Relaxed structures: BaPt2S3

Biaxial strain was applied to BaPt2S3 in the (001) plane. Positive strain is tensile. The atoms and the rest of the lattice relaxed, so that the only stress is the imposed one.

BaPt2S3 (P41212), -1.6% biaxial strain in the (001) plane, relaxed in PBE (Quantum ESPRESSO):
{"group": "P4_12_12", "cell": {"a": 6.757, "c": 12.568}, "sites": [["Ba", "4a", 0.181, 0.819, 0.75], ["Pt", "8b", 0.0007, 0.2499, 0.8749], ["S", "4a", 0.249, 0.751, 0.25], ["S", "8b", 0.1649, 0.751, 0.0036]]}

BaPt2S3 (P41212), -0.8% biaxial strain in the (001) plane, relaxed in PBE (Quantum ESPRESSO):
{"group": "P4_12_12", "cell": {"a": 6.812, "c": 12.485}, "sites": [["Ba", "4a", 0.1804, 0.8196, 0.75], ["Pt", "8b", 0.0016, 0.7503, 0.3749], ["S", "4a", 0.2485, 0.2485, 0], ["S", "8b", 0.1642, 0.7488, 0.004]]}

BaPt2S3 (P41212), +0.8% biaxial strain in the (001) plane, relaxed in PBE (Quantum ESPRESSO):
{"group": "P4_12_12", "cell": {"a": 6.922, "c": 12.319}, "sites": [["Ba", "4a", 0.1793, 0.8207, 0.75], ["Pt", "8b", 0.0061, 0.7506, 0.3747], ["S", "4a", 0.2437, 0.2437, 0], ["S", "8b", 0.1632, 0.7444, 0.0048]]}

BaPt2S3 (P41212), +1.6% biaxial strain in the (001) plane, relaxed in PBE (Quantum ESPRESSO):
{"group": "P4_12_12", "cell": {"a": 6.977, "c": 12.237}, "sites": [["Ba", "4a", 0.1784, 0.8216, 0.75], ["Pt", "8b", 0.0084, 0.7508, 0.3747], ["S", "4a", 0.2415, 0.2415, 0], ["S", "8b", 0.1628, 0.7422, 0.0052]]}

BaPt2S3 (P41212), +1.6% biaxial strain in the (001) plane, other dimensions held, relaxed in PBE (Quantum ESPRESSO):
{"group": "P4_12_12", "cell": {"a": 6.977, "c": 12.401}, "sites": [["Ba", "4a", 0.1827, 0.8173, 0.75], ["Pt", "8b", 0.0046, 0.7508, 0.3746], ["S", "4a", 0.2451, 0.2451, 0], ["S", "8b", 0.1698, 0.7461, 0.0052]]}
